Relaxed structures: MgPb2S2Se

In MgPb2S2Se, every Mg atom was replaced by Cd or Sn. Each began in the structure of MgPb2S2Se, and the atoms and the lattice relaxed within its symmetry.

MgPb2S2Se (I4/mmm), relaxed in PBE (CP2K):
{"group": "I4/mmm", "cell": {"a": 4.171, "c": 17.602}, "sites": [["Mg", "2b", 0, 0, 0.5], ["Pb", "4e", 0, 0, 0.1643], ["S", "4e", 0, 0, 0.3532], ["Se", "2a", 0, 0, 0]]}

CdPb2S2Se (I4/mmm), relaxed in PBE (CP2K):
{"group": "I4/mmm", "cell": {"a": 4.213, "c": 17.701}, "sites": [["Cd", "2b", 0, 0, 0.5], ["Pb", "4e", 0, 0, 0.1658], ["S", "4e", 0, 0, 0.3462], ["Se", "2a", 0, 0, 0]]}

SnPb2S2Se (I4/mmm), relaxed in PBE (CP2K):
{"group": "I4/mmm", "cell": {"a": 4.269, "c": 18.126}, "sites": [["Pb", "4e", 0, 0, 0.1693], ["S", "4e", 0, 0, 0.3358], ["Se", "2a", 0, 0, 0], ["Sn", "2b", 0, 0, 0.5]]}

CdPb2S2Se (I4/mmm), held on the lattice of MgPb2S2Se, relaxed in r2SCAN (VASP):
{"group": "I4/mmm", "cell": {"a": 4.135, "c": 17.469}, "sites": [["Cd", "2b", 0, 0, 0.5], ["Pb", "4e", 0, 0, 0.1663], ["S", "4e", 0, 0, 0.3464], ["Se", "2a", 0, 0, 0]]}

CdPb2S2Se (I4/mmm), held on the lattice of MgPb2S2Se, relaxed in PBEsol (GPAW):
{"group": "I4/mmm", "cell": {"a": 4.091, "c": 17.23}, "sites": [["Cd", "2b", 0, 0, 0.5], ["Pb", "4e", 0, 0, 0.1674], ["S", "4e", 0, 0, 0.3458], ["Se", "2a", 0, 0, 0]]}

CdPb2S2Se (I4/mmm), held on the lattice of MgPb2S2Se, relaxed in PBE (CP2K):
{"group": "I4/mmm", "cell": {"a": 4.171, "c": 17.597}, "sites": [["Cd", "2b", 0, 0, 0.5], ["Pb", "4e", 0, 0, 0.1666], ["S", "4e", 0, 0, 0.3456], ["Se", "2a", 0, 0, 0]]}
